Relaxed structures from a DFT study of Ba on Mg's site in MgO (Fm-3m)

They can include metastable forms and reference structures, such as a clean host or a free molecule. Learned potentials proposed many of the starting structures, and made any amorphous part.

A periodic cell (BaMg38O39), relaxed in r2SCAN:
78
Lattice="-6.306 4.204 6.306 -6.306 -6.306 4.204 6.306 4.204 6.306" pbc="T T T"
O -2.097 -2.094 2.088
Mg -2.162 0.002 2.155
O 0.001 0.005 2.366
Mg -4.14 -4.149 4.194
O -4.179 -2.076 4.188
Mg -2.099 -2.087 4.197
Mg -4.205 0.002 4.217
O -2.125 0.01 4.228
O -4.206 2.109 4.209
Mg -2.091 2.101 4.21
O 0.001 2.131 4.226
Mg 2.093 2.101 4.21
Mg 0.001 0.017 4.278
O -4.207 -4.216 6.291
O -6.305 -2.09 6.312
Mg -4.205 -2.107 6.284
O -2.125 -2.116 6.274
Mg -6.305 -0.078 6.32
O -4.179 -0.03 6.313
Mg -2.099 -0.019 6.305
O 0.001 0.009 6.289
O -6.305 1.835 6.307
Mg -4.142 2.044 6.306
O -2.071 2.071 6.309
Mg 0.001 2.097 6.3
O 2.072 2.071 6.309
O 3.932 4.201 6.3
Mg -6.305 -4.151 6.354
Mg -2.162 -2.11 8.348
Mg 0.001 0.05 8.349
O -8.377 -2.111 8.374
Mg -6.305 -2.101 8.4
O -4.234 -2.112 8.374
Mg -8.397 -0.012 8.404
O -6.305 -0.028 8.435
Mg -4.213 -0.013 8.405
O -2.097 -0.012 8.413
O -4.207 2.11 8.394
Mg -2.091 2.11 8.402
O 0.001 2.127 8.372
Mg 2.094 2.111 8.402
O -2.071 4.209 8.433
Mg 0.001 4.2 8.407
O 2.073 4.21 8.433
Mg -6.305 2.048 8.458
Mg -4.141 4.206 8.46
O -10.236 -2.104 10.504
Mg -8.322 -2.104 10.506
O -6.305 -2.104 10.506
Mg -4.288 -2.104 10.506
O -8.376 0.027 10.498
Mg -6.305 0.002 10.508
O -4.233 0.027 10.498
Mg -2.162 0.055 10.5
O 0 0.266 10.498
O -6.305 2.089 10.519
Mg -4.205 2.118 10.503
O -2.125 2.128 10.494
Mg 0.001 2.178 10.487
O -4.179 4.214 10.533
Mg -2.099 4.205 10.523
O 0.001 4.189 10.495
O -2.098 6.312 10.514
Mg 0.001 6.251 10.454
Mg -6.305 2.081 12.531
Mg -8.397 -0.003 12.597
O -6.305 -0.033 12.582
Mg -4.213 -0.003 12.598
O -2.097 -0.012 12.597
O -4.179 2.089 12.58
Mg -2.099 2.097 12.59
Mg -4.205 4.185 12.611
O -2.125 4.175 12.619
Mg -2.163 6.249 12.612
Ba 0.002 8.405 12.607
O -6.305 2.092 14.443
Mg -4.141 2.095 14.654
O -4.207 4.193 14.719

A periodic cell (BaMg38O39, charge +2, atomic moments summing to 1.8 μB), relaxed in r2SCAN:
78
Lattice="-6.306 4.204 6.306 -6.306 -6.306 4.204 6.306 4.204 6.306" pbc="T T T"
O -2.088 -2.087 2.078
Mg -2.19 -0.001 2.175
O 0.009 -0.02 2.322
Mg -4.108 -4.124 4.195
O -4.191 -2.082 4.19
Mg -2.097 -2.089 4.195
Mg -4.205 0.002 4.215
O -2.11 0.006 4.219
O -4.217 2.123 4.219
Mg -2.092 2.099 4.21
O 0.001 2.104 4.221
Mg 2.093 2.099 4.21
Mg 0.003 0.011 4.295
O -4.217 -4.228 6.282
O -6.306 -2.113 6.298
Mg -4.207 -2.107 6.284
O -2.113 -2.11 6.278
Mg -6.305 -0.101 6.319
O -4.192 -0.023 6.31
Mg -2.098 -0.016 6.304
O 0 0.001 6.299
O -6.306 1.887 6.316
Mg -4.112 2.021 6.307
O -2.074 2.085 6.311
Mg 0.001 2.105 6.302
O 2.075 2.083 6.311
O -3.974 4.202 6.309
Mg -2 4.203 6.304
Mg -6.304 -4.137 6.384
Mg -2.194 -2.105 8.321
Mg 0 0.088 8.321
O -8.383 -2.116 8.388
Mg -6.306 -2.108 8.406
O -4.231 -2.116 8.384
Mg -8.397 -0.014 8.404
O -6.305 -0.03 8.416
Mg -4.213 -0.015 8.403
O -2.09 -0.017 8.421
O -4.214 2.115 8.386
Mg -2.091 2.113 8.404
O 0.001 2.127 8.392
Mg 2.093 2.113 8.403
O -2.072 4.214 8.423
Mg 0.002 4.206 8.402
O 2.078 4.214 8.419
Mg -6.304 2.009 8.486
Mg -4.109 4.202 8.486
Mg 0 6.238 10.425
O -6.305 -2.104 10.506
Mg -4.305 -2.105 10.504
O -2.33 -2.105 10.498
O -8.378 0.015 10.496
Mg -6.304 -0.006 10.506
O -4.23 0.013 10.497
Mg -2.194 0.078 10.499
O 0.002 0.214 10.491
O -6.304 2.098 10.508
Mg -4.206 2.114 10.503
O -2.111 2.12 10.497
Mg 0.002 2.202 10.489
O -4.19 4.209 10.529
Mg -2.097 4.205 10.523
O 0.002 4.213 10.509
O -2.088 6.325 10.524
Mg -6.306 2.088 12.513
Mg -8.397 0 12.597
O -6.305 -0.006 12.587
Mg -4.212 -0.001 12.597
O -2.086 -0.025 12.588
O -4.193 2.092 12.588
Mg -2.099 2.096 12.592
Mg -4.207 4.187 12.613
O -2.113 4.18 12.617
Mg -2.195 6.222 12.611
Ba 0 8.401 12.6
O -6.314 2.117 14.487
Mg -4.116 2.099 14.632
O -4.215 4.185 14.729

A periodic cell (BaMg38O39, charge +4), relaxed in r2SCAN:
78
Lattice="-6.306 4.204 6.306 -6.306 -6.306 4.204 6.306 4.204 6.306" pbc="T T T"
O -2.123 -2.047 2.076
Mg -2.086 0.063 2.209
O -0.002 0.003 2.307
Mg -4.004 -4.03 4.19
O -4.253 -2.09 4.187
Mg -2.092 -2.035 4.209
Mg -4.21 -0.003 4.194
O -2.139 0.032 4.244
Mg -2.086 2.131 4.219
O 0.007 2.131 4.235
Mg 2.091 2.146 4.221
Mg -0.003 0.036 4.274
O -4.262 2.156 4.335
O -6.318 -2.179 6.24
O -4.248 -4.192 6.263
Mg -4.206 -2.13 6.305
O -2.12 -2.116 6.269
Mg -6.297 -0.162 6.315
O -4.223 -0.087 6.303
Mg -2.056 -0.056 6.294
O 0.004 0.009 6.292
O -6.629 1.8 6.34
Mg -3.924 1.801 6.315
O -2.038 2.112 6.313
Mg 0.011 2.091 6.311
O 2.1 2.154 6.325
Ba -5.794 3.702 6.312
Mg -1.956 4.198 6.307
O 0 4.199 6.319
Mg -6.358 -4.235 6.407
Mg -2.082 -2.052 8.307
Mg -0.05 -0.022 8.312
O -4.259 2.166 8.295
O -8.391 -2.093 8.406
Mg -6.305 -2.12 8.414
Mg -8.391 -0.018 8.41
O -6.308 -0.033 8.402
Mg -4.229 -0.031 8.397
O -2.151 0.048 8.368
Mg -2.079 2.134 8.393
Mg 2.082 2.128 8.406
O -2.087 4.231 8.422
Mg 0 4.205 8.399
O 2.134 4.234 8.374
O -4.167 -2.095 8.457
O -0.005 2.07 8.453
Mg -6.368 2.018 8.555
Mg -4.119 4.279 8.569
Mg -0.055 6.242 10.357
Mg -4.354 -2.072 10.515
O -10.205 -1.761 10.488
O -1.623 -1.573 10.506
O -0.53 -0.474 10.51
O -8.345 0.047 10.491
Mg -6.303 0.002 10.522
O -4.262 0.02 10.488
Mg -2.355 0.251 10.495
O -6.314 2.103 10.528
Mg -4.255 2.174 10.509
O -2.114 2.165 10.484
Mg -0.024 2.25 10.484
Mg -2.104 4.221 10.523
O -0.001 4.228 10.504
O -4.181 4.245 10.556
O -2.114 6.364 10.557
Mg -6.304 2.081 12.544
Mg -8.396 0.019 12.602
O -6.302 -0.025 12.58
Mg -4.224 0.011 12.617
O -2.156 0.034 12.65
O -4.191 2.103 12.565
Mg -2.105 2.085 12.609
O -2.127 4.139 12.631
Mg -4.249 4.189 12.612
Mg -2.264 6.111 12.627
O -6.302 2.1 14.515
Mg -4.12 2.158 14.554
O -4.248 4.225 14.74

A periodic cell (BaMg38O39, charge +1, atomic moments summing to 0.9 μB), relaxed in r2SCAN:
78
Lattice="-6.306 4.204 6.306 -6.306 -6.306 4.204 6.306 4.204 6.306" pbc="T T T"
O -2.094 -2.091 2.085
Mg -2.175 0.002 2.161
O 0.009 -0.01 2.337
Mg -4.131 -4.141 4.194
O -4.186 -2.081 4.188
Mg -2.098 -2.088 4.196
Mg -4.205 0.001 4.216
O -2.117 0.008 4.22
O -4.212 2.114 4.214
Mg -2.091 2.101 4.21
O 0.001 2.12 4.218
Mg 2.094 2.101 4.21
Mg 0.004 0.014 4.28
O -4.212 -4.22 6.287
O -6.306 -2.098 6.304
Mg -4.207 -2.107 6.283
O -2.121 -2.115 6.276
Mg -6.301 -0.085 6.323
O -4.182 -0.029 6.311
Mg -2.097 -0.019 6.303
O 0.002 0.006 6.291
O -6.298 1.855 6.319
Mg -4.124 2.029 6.308
O -2.07 2.074 6.309
Mg 0.002 2.101 6.297
O 2.076 2.079 6.309
O -3.952 4.195 6.309
Mg -2.01 4.199 6.304
Mg -6.305 -4.143 6.362
Mg -2.182 -2.106 8.334
Mg 0 0.07 8.336
O -8.38 -2.113 8.381
Mg -6.306 -2.103 8.403
O -4.234 -2.113 8.377
Mg -8.397 -0.013 8.405
O -6.305 -0.028 8.429
Mg -4.214 -0.014 8.405
O -2.095 -0.013 8.415
O -4.209 2.112 8.392
Mg -2.09 2.112 8.402
O 0.002 2.128 8.378
Mg 2.093 2.111 8.402
O -2.071 4.211 8.43
Mg 0.001 4.201 8.404
O 2.076 4.211 8.426
Mg -6.304 2.028 8.472
Mg -4.123 4.205 8.473
Mg 0.001 6.24 10.444
O -6.305 -2.104 10.506
Mg -4.293 -2.101 10.503
O -2.352 -2.097 10.498
Ba 0 -2.099 10.508
O -8.381 0.02 10.498
Mg -6.306 -0.003 10.51
O -4.233 0.024 10.498
Mg -2.178 0.069 10.499
O -0.005 0.241 10.488
O -6.306 2.092 10.517
Mg -4.208 2.118 10.504
O -2.122 2.127 10.495
Mg -0.002 2.181 10.484
O -4.183 4.213 10.532
Mg -2.097 4.205 10.524
O 0.002 4.195 10.503
O -2.092 6.319 10.52
Mg -6.308 2.085 12.527
Mg -8.397 -0.003 12.598
O -6.305 -0.021 12.588
Mg -4.213 -0.003 12.598
O -2.093 -0.016 12.593
O -4.186 2.09 12.587
Mg -2.098 2.098 12.59
Mg -4.205 4.186 12.611
O -2.117 4.179 12.619
Mg -2.174 6.239 12.613
O -6.313 2.108 14.469
Mg -4.128 2.097 14.646
O -4.21 4.189 14.722

A periodic cell (BaMg38O39, charge +3, atomic moments summing to 2.7 μB), relaxed in r2SCAN:
78
Lattice="-6.306 4.204 6.306 -6.306 -6.306 4.204 6.306 4.204 6.306" pbc="T T T"
O -2.086 -2.082 2.076
Mg -2.199 0.001 2.188
O 0.001 -0.004 2.276
Mg -4.105 -4.115 4.194
O -4.196 -2.085 4.191
Mg -2.096 -2.087 4.195
Mg -4.207 0.001 4.217
O -2.107 0.007 4.221
O -4.219 2.122 4.222
Mg -2.092 2.102 4.209
O 0.001 2.105 4.219
Mg 2.094 2.102 4.21
Mg 0.001 0.019 4.295
O -4.22 -4.228 6.279
O -6.305 -2.106 6.297
Mg -4.207 -2.107 6.285
O -2.107 -2.112 6.281
Mg -6.305 -0.097 6.319
O -4.196 -0.021 6.311
Mg -2.096 -0.018 6.307
O 0.001 -0.008 6.303
O -6.305 1.923 6.305
Mg -4.106 2.009 6.306
O -2.079 2.09 6.31
Mg 0.001 2.108 6.299
O 2.081 2.09 6.311
O -4.016 4.202 6.301
Mg 1.999 4.202 6.302
Mg -6.305 -4.119 6.393
Mg -2.197 -2.107 8.314
Mg 0.001 0.088 8.318
O -8.385 -2.112 8.393
Mg -6.305 -2.1 8.41
O -4.225 -2.112 8.393
Mg -8.397 -0.011 8.405
O -6.305 -0.018 8.41
Mg -4.212 -0.01 8.405
O -2.086 -0.024 8.425
O -4.218 2.122 8.382
Mg -2.092 2.109 8.403
O 0.001 2.116 8.398
Mg 2.094 2.11 8.403
O -2.079 4.211 8.415
Mg 0.001 4.198 8.398
O 2.08 4.211 8.415
Mg -6.305 2.01 8.488
Mg -4.106 4.205 8.494
Mg 0.001 6.22 10.416
Mg -8.303 -2.103 10.506
O -6.305 -2.104 10.506
O -2.288 -2.104 10.505
O -8.384 0.009 10.497
Mg -6.305 -0.009 10.509
O -4.226 0.009 10.497
Mg -2.199 0.089 10.5
O 0.001 0.174 10.502
O -6.305 2.107 10.504
Mg -4.207 2.117 10.5
O -2.108 2.12 10.497
Mg 0.001 2.195 10.489
O -4.197 4.211 10.526
Mg -2.097 4.205 10.523
O 0.001 4.205 10.511
O -2.085 6.326 10.528
Mg -6.305 2.08 12.512
Mg -8.398 -0.003 12.598
O -6.305 -0.007 12.59
Mg -4.212 -0.003 12.598
O -2.085 -0.024 12.585
O -4.197 2.092 12.587
Mg -2.097 2.097 12.591
Mg -4.208 4.186 12.613
O -2.108 4.183 12.618
Mg -2.198 6.213 12.612
Ba 0.001 8.397 12.596
O -6.305 2.102 14.529
Mg -4.106 2.097 14.619
O -4.218 4.18 14.731

A periodic cell (BaMg79O80), relaxed in r2SCAN:
160
Lattice="-4.204 8.408 8.408 -8.408 8.408 -4.204 -4.204 -8.408 8.408" pbc="T T T"
O -4.204 4.204 -2.102
O -6.31 6.309 -2.104
Mg -8.409 6.246 -2.044
O -8.411 8.408 -1.826
O -4.24 2.131 -0.004
Mg -2.161 2.163 -0.001
Mg -8.411 4.191 0.017
O -6.312 4.21 0.001
Mg -4.221 4.218 -0.003
Mg -10.512 6.305 0.013
O -8.412 6.277 0.036
Mg -6.311 6.306 0.013
Mg -10.512 10.511 0.013
Mg -8.415 8.408 0.094
Mg -6.306 0 2.102
O -4.239 0 2.125
O -10.513 2.099 2.106
Mg -8.395 2.102 2.107
O -6.306 2.106 2.102
Mg -4.217 2.103 2.097
O -2.099 2.099 2.098
Mg -10.509 4.217 2.103
O -8.408 4.198 2.108
Mg -6.306 4.204 2.102
O -4.204 4.198 2.096
O -10.511 6.311 2.108
Mg -8.409 6.294 2.112
O -6.306 6.302 2.102
Mg -10.524 8.408 2.11
O -8.416 8.408 2.117
Mg -6.306 8.408 2.102
O -10.511 10.506 2.108
Mg -8.408 10.522 2.113
Mg -10.509 12.6 2.103
Mg -2.163 0 2.159
O -2.102 -4.204 4.204
Mg -6.296 -2.114 4.205
O -4.204 -2.099 4.196
O -10.235 0 4.206
Mg -8.315 0 4.211
O -6.291 0 4.212
Mg -4.218 0 4.214
O -2.135 0 4.238
O -8.372 2.131 4.208
Mg -6.296 2.114 4.205
O -4.204 2.099 4.196
Mg -10.451 2.162 4.205
O -10.481 4.24 4.205
Mg -8.391 4.217 4.207
O -6.3 4.21 4.204
Mg -4.2 4.191 4.188
O -2.102 4.204 4.204
Mg -10.5 6.316 4.205
O -8.4 6.309 4.205
Mg -6.301 6.306 4.191
O -4.199 6.277 4.168
O -10.515 8.408 4.197
Mg -8.418 8.408 4.191
O -6.329 8.408 4.17
Mg -10.5 10.501 4.205
O -8.4 10.507 4.205
O -10.48 12.576 4.206
Mg -4.203 6.247 6.248
Mg -6.362 8.408 6.246
Mg -6.305 -4.191 6.305
O -4.203 -4.167 6.277
Mg -8.395 -2.103 6.308
O -6.3 -2.097 6.307
Mg -4.204 -2.092 6.296
O -8.375 0 6.34
Mg -6.298 0 6.32
O -4.211 0 6.311
O -10.514 2.099 6.303
Mg -8.395 2.103 6.308
O -6.3 2.098 6.307
Mg -4.203 2.093 6.296
O -12.614 4.24 6.335
Mg -10.511 4.217 6.307
O -8.408 4.204 6.306
Mg -6.305 4.192 6.306
O -4.202 4.168 6.277
Mg -12.613 6.316 6.316
O -10.516 6.31 6.305
Mg -8.421 6.305 6.304
O -6.302 6.309 6.309
O -12.605 8.408 6.301
Mg -10.518 8.408 6.292
O -8.441 8.408 6.273
Mg -12.612 10.501 6.316
O -10.516 10.506 6.305
Mg -8.421 10.511 6.304
O -12.613 12.576 6.336
Mg -10.511 12.599 6.307
Mg -10.453 0 6.366
Mg -12.613 2.162 6.365
O -4.204 -6.029 8.407
O -6.335 -4.167 8.407
Mg -4.204 -4.108 8.408
O -8.416 -2.099 8.408
Mg -6.316 -2.092 8.408
O -4.204 -2.079 8.408
O -10.487 0 8.443
Mg -8.398 0 8.422
O -6.301 0 8.415
Mg -4.204 0.001 8.408
O -12.616 2.131 8.444
Mg -10.515 2.102 8.421
O -8.416 2.099 8.408
Mg -6.316 2.093 8.408
O -4.204 2.081 8.408
Mg -4.204 4.11 8.408
Mg -12.615 4.217 8.425
O -10.516 4.198 8.409
Mg -8.425 4.191 8.405
O -6.335 4.168 8.407
O -4.204 6.032 8.409
Mg -6.365 6.246 8.407
O -12.612 6.309 8.416
Mg -10.52 6.294 8.408
O -8.444 6.277 8.404
O -14.681 8.408 8.375
Mg -12.598 8.408 8.399
O -10.525 8.408 8.4
Mg -8.501 8.408 8.402
O -6.581 8.408 8.405
Ba -4.203 8.406 8.406
O -12.613 10.507 8.416
Mg -10.52 10.522 8.408
Mg -6.307 -4.191 10.509
Mg -8.407 -2.114 10.5
O -6.305 -2.098 10.505
O -8.4 0 10.497
Mg -6.292 0 10.503
O -10.51 2.106 10.51
Mg -8.408 2.114 10.5
O -6.305 2.098 10.505
O -12.611 4.21 10.516
Mg -10.51 4.204 10.51
O -8.408 4.21 10.504
Mg -6.307 4.191 10.509
O -14.716 6.309 10.514
Mg -12.599 6.306 10.515
O -10.51 6.303 10.51
Mg -8.421 6.306 10.505
O -6.303 6.309 10.506
Mg -14.654 8.408 10.454
O -12.577 8.408 10.487
Mg -8.401 0 12.521
Mg -6.304 -2.103 12.6
Mg -10.505 2.102 12.599
O -8.404 2.131 12.576
Mg -6.304 2.103 12.6
Mg -12.595 4.191 12.616
O -10.504 4.198 12.612
Mg -8.405 4.218 12.595
Mg -14.655 6.246 12.613
O -12.576 6.277 12.617
O -8.406 -0.001 14.441
O -10.506 2.1 14.717
Mg -8.407 2.162 14.656

A periodic cell (BaMg38O39), relaxed in HSE06:
78
Lattice="-6.306 4.204 6.306 -6.306 -6.306 4.204 6.306 4.204 6.306" pbc="T T T"
O -2.097 -2.095 2.089
Mg -2.16 0.003 2.153
O 0.001 0.003 2.361
Mg -4.144 -4.151 4.195
O -4.178 -2.078 4.188
Mg -2.098 -2.087 4.198
Mg -4.205 0 4.216
O -2.126 0.009 4.226
O -4.206 2.108 4.208
Mg -2.091 2.101 4.21
O 0.001 2.131 4.224
Mg 2.094 2.101 4.21
Mg 0.001 0.015 4.277
O -4.207 -4.215 6.292
O -6.305 -2.093 6.313
Mg -4.205 -2.106 6.285
O -2.126 -2.115 6.275
Mg -6.305 -0.077 6.319
O -4.178 -0.028 6.313
Mg -2.099 -0.019 6.304
O 0.001 0.01 6.291
O -6.305 1.839 6.306
Mg -4.144 2.045 6.306
O -2.073 2.071 6.309
Mg 0.001 2.099 6.298
O 2.075 2.071 6.309
Mg -6.305 -4.154 6.354
Mg -2.16 -2.109 8.349
O -8.379 -2.111 8.374
Mg -6.305 -2.1 8.402
O -4.231 -2.111 8.374
Mg -8.398 -0.012 8.404
O -6.305 -0.026 8.435
Mg -4.212 -0.012 8.405
O -2.098 -0.011 8.412
Mg 0.001 0.05 8.353
O -4.207 2.109 8.395
Mg -2.092 2.111 8.402
O 0.001 2.124 8.372
Mg 2.094 2.111 8.402
O -2.074 4.21 8.433
Mg 0.001 4.199 8.405
O 2.076 4.21 8.432
Mg -6.305 2.048 8.455
Mg -4.144 4.207 8.459
O -10.243 -2.104 10.505
Mg -8.326 -2.104 10.506
O -6.305 -2.104 10.506
Mg -4.284 -2.104 10.506
O -2.367 -2.105 10.505
O -8.379 0.027 10.498
Mg -6.305 -0.001 10.509
O -4.23 0.027 10.498
Mg -2.16 0.053 10.501
O 0 0.261 10.501
O -6.305 2.087 10.517
Mg -4.205 2.117 10.504
O -2.126 2.127 10.494
Mg 0.001 2.177 10.488
O -4.178 4.213 10.532
Mg -2.099 4.205 10.522
O 0.001 4.192 10.493
O -2.098 6.313 10.514
Mg 0.001 6.253 10.454
Mg -6.305 2.083 12.532
Mg -8.398 -0.003 12.597
O -6.305 -0.033 12.584
Mg -4.212 -0.003 12.597
O -2.097 -0.011 12.598
O -4.178 2.089 12.581
Mg -2.099 2.098 12.591
Mg -4.205 4.185 12.61
O -2.126 4.176 12.619
Mg -2.16 6.249 12.612
Ba 0.001 8.405 12.607
O -6.305 2.094 14.447
Mg -4.144 2.095 14.655
O -4.207 4.193 14.718

A periodic cell (BaMg38O39, charge +1, net moment 1 μB), relaxed in HSE06:
78
Lattice="-6.306 4.204 6.306 -6.306 -6.306 4.204 6.306 4.204 6.306" pbc="T T T"
O -2.092 -2.09 2.079
Mg -2.214 0.002 2.13
O 0.002 -0.002 2.25
Mg -4.131 -4.144 4.196
O -4.169 -2.077 4.191
Mg -2.094 -2.088 4.189
Mg -4.2 -0.006 4.217
O -2.096 0.004 4.2
O -4.208 2.111 4.212
Mg -2.086 2.094 4.203
O 0.001 2.099 4.199
Mg 2.088 2.094 4.203
Mg 0.001 0.013 4.283
O -4.208 -4.218 6.287
Mg -6.305 -4.103 6.331
O -6.305 -2.087 6.309
Mg -4.2 -2.102 6.282
O -2.096 -2.112 6.299
Mg -6.304 -0.083 6.315
O -4.169 -0.031 6.308
Mg -2.093 -0.02 6.31
O 0.001 -0.017 6.313
O -6.305 1.841 6.302
Mg -4.131 2.036 6.303
O -2.065 2.066 6.305
Mg 0.001 2.1 6.298
O 2.068 2.066 6.305
Mg 2.014 4.201 6.301
O -8.368 -2.116 8.374
Mg -6.305 -2.102 8.4
O -4.241 -2.116 8.374
Mg -2.214 -2.11 8.369
Mg -8.397 -0.012 8.403
O -6.305 -0.033 8.429
Mg -4.212 -0.013 8.403
O -2.092 -0.017 8.42
Mg 0.001 0.101 8.374
Mg -6.305 1.995 8.431
O -4.211 2.114 8.385
Mg -2.091 2.109 8.402
O 0.001 2.129 8.376
Mg 2.094 2.109 8.402
Mg -4.089 4.206 8.436
O -2.062 4.213 8.431
Mg 0.001 4.199 8.405
O 2.065 4.213 8.431
O -10.245 -2.105 10.505
Mg -8.318 -2.105 10.505
O -6.305 -2.105 10.505
O -2.365 -2.104 10.505
O -8.371 0.03 10.5
Mg -6.305 -0.003 10.508
O -4.238 0.03 10.5
Mg -2.172 0.06 10.502
O 0.002 0.255 10.503
O -6.305 2.114 10.492
Mg -4.21 2.116 10.495
O -2.135 2.127 10.497
Mg 0.001 2.179 10.49
O -4.208 4.208 10.506
Mg -2.103 4.198 10.523
O 0.001 4.183 10.496
Mg 0.001 6.199 10.474
O -2.095 6.315 10.518
Mg -6.305 2.084 12.522
Mg -8.392 0.003 12.602
O -6.305 -0.002 12.606
Mg -4.218 0.003 12.602
O -2.095 -0.014 12.593
O -4.208 2.093 12.605
Mg -2.103 2.102 12.588
Mg -4.21 4.185 12.616
O -2.135 4.173 12.614
Mg -2.172 6.24 12.609
O -6.305 2.099 14.554
Mg -4.089 2.095 14.675
O -4.211 4.187 14.726
Ba -6.304 2.1 16.81

A periodic cell (BaMg38O39, charge +2, net moment 2 μB), relaxed in HSE06:
78
Lattice="-6.306 4.204 6.306 -6.306 -6.306 4.204 6.306 4.204 6.306" pbc="T T T"
O -2.09 -2.084 2.077
Mg -2.225 0 2.14
O 0.003 -0.005 2.25
Mg -4.078 -4.162 4.197
O -4.197 -2.098 4.195
Mg -2.098 -2.086 4.193
Mg -4.205 0.004 4.218
O -2.106 0.002 4.205
O -4.215 2.122 4.219
Mg -2.086 2.094 4.203
O 0.001 2.094 4.208
Mg 2.089 2.094 4.203
Mg 0.001 0.012 4.291
O -4.214 -4.227 6.282
O -6.305 -2.11 6.283
Mg -4.204 -2.109 6.284
O -2.106 -2.107 6.295
Mg -6.305 -0.093 6.313
O -4.198 -0.008 6.306
Mg -2.099 -0.02 6.308
O 0.001 -0.02 6.307
O -6.306 1.949 6.303
Mg -4.078 2.057 6.304
O -2.054 2.067 6.31
Mg 0.001 2.102 6.298
O 2.056 2.068 6.31
O -3.944 4.202 6.302
Mg -2.005 4.202 6.302
Mg -6.305 -4.124 6.386
Mg 0.001 0.083 8.322
O -8.36 -2.112 8.371
Mg -6.305 -2.101 8.404
O -4.25 -2.112 8.37
Mg -2.225 -2.106 8.361
Mg -8.393 -0.005 8.398
O -6.305 -0.01 8.398
Mg -4.217 -0.005 8.397
O -2.091 -0.021 8.425
O -4.213 2.119 8.382
Mg -2.087 2.104 8.41
O 0.001 2.108 8.409
Mg 2.089 2.104 8.409
Mg -4.079 4.204 8.447
O -2.054 4.21 8.437
Mg 0.001 4.199 8.403
O 2.056 4.21 8.437
Mg -6.305 2.015 8.486
Mg 0.001 6.222 10.421
O -6.305 -2.104 10.505
Mg -4.298 -2.104 10.505
O -2.36 -2.104 10.505
O -8.36 0.031 10.497
Mg -6.305 -0.003 10.509
O -4.25 0.031 10.497
Mg -2.225 0.041 10.503
O 0.002 0.149 10.504
O -6.305 2.119 10.5
Mg -4.205 2.118 10.499
O -2.106 2.106 10.502
Mg 0.001 2.191 10.494
O -4.198 4.205 10.512
Mg -2.1 4.207 10.524
O 0.001 4.208 10.524
O -2.09 6.325 10.525
Mg -6.305 2.086 12.516
Mg -8.393 0.004 12.604
O -6.305 0.004 12.599
Mg -4.218 0.004 12.604
O -2.089 -0.023 12.588
O -4.198 2.097 12.602
Mg -2.099 2.095 12.59
Mg -4.206 4.184 12.614
O -2.107 4.196 12.612
Mg -2.226 6.261 12.611
O -6.308 2.103 14.557
Mg -4.079 2.098 14.667
O -4.214 4.183 14.731
Ba -6.306 2.101 16.812

A periodic cell (BaMg38O39, charge +4), relaxed in HSE06:
78
Lattice="-6.306 4.204 6.306 -6.306 -6.306 4.204 6.306 4.204 6.306" pbc="T T T"
O -2.126 -2.048 2.081
Mg -2.071 0.053 2.212
O 0.013 -0.011 2.3
Mg -4.013 -4.011 4.187
O -4.258 -2.081 4.191
Mg -2.092 -2.044 4.211
Mg -4.21 0.001 4.19
O -2.136 0.031 4.25
Mg -2.083 2.135 4.212
O 0.005 2.131 4.233
Mg 2.089 2.155 4.22
Mg 0.003 0.033 4.272
O -4.26 2.153 4.345
O -6.322 -2.175 6.241
O -4.25 -4.188 6.263
Mg -4.213 -2.127 6.312
O -2.12 -2.116 6.269
Mg -6.312 -0.143 6.321
O -4.234 -0.087 6.306
Mg -2.041 -0.07 6.299
O 0.008 0.01 6.293
Mg -3.894 1.777 6.317
O -6.646 1.896 6.343
O -2.032 2.122 6.313
Mg 0.009 2.095 6.31
O 2.094 2.161 6.324
Ba -5.748 3.657 6.311
O -0.012 4.203 6.316
Mg -6.352 -4.245 6.406
Mg -2.069 -2.059 8.306
Mg -0.04 -0.033 8.313
O -4.258 2.165 8.286
O -8.407 -2.091 8.41
Mg -6.314 -2.116 8.412
Mg -8.4 -0.013 8.41
O -6.313 -0.018 8.398
Mg -4.23 -0.034 8.403
O -2.143 0.041 8.373
Mg -2.077 2.134 8.398
Mg 2.08 2.132 8.407
O -2.104 4.232 8.415
Mg -0.009 4.205 8.394
O 2.135 4.236 8.373
O -4.165 -2.092 8.462
O -0.006 2.072 8.458
Mg -6.37 2.028 8.579
Mg -4.133 4.281 8.595
Mg -0.058 6.256 10.33
Mg -8.284 -2.091 10.509
Mg -4.368 -2.073 10.515
O -10.303 -1.748 10.487
O -1.546 -1.594 10.505
O -0.508 -0.554 10.506
O -8.363 0.04 10.491
Mg -6.315 0.002 10.519
O -4.251 0.012 10.486
Mg -2.332 0.235 10.492
O -6.307 2.1 10.537
Mg -4.245 2.163 10.513
O -2.104 2.16 10.483
Mg -0.022 2.269 10.489
Mg -2.106 4.231 10.527
O -0.005 4.248 10.511
O -4.178 4.242 10.566
O -2.118 6.366 10.555
Mg -6.299 2.078 12.546
Mg -8.41 0.019 12.595
O -6.305 -0.028 12.57
Mg -4.218 0.004 12.604
O -2.148 0.024 12.638
O -4.188 2.095 12.558
Mg -2.102 2.089 12.606
Mg -4.242 4.189 12.611
O -2.119 4.152 12.629
Mg -2.284 6.117 12.628
O -6.286 2.086 14.521
Mg -4.131 2.159 14.531
O -4.248 4.227 14.736
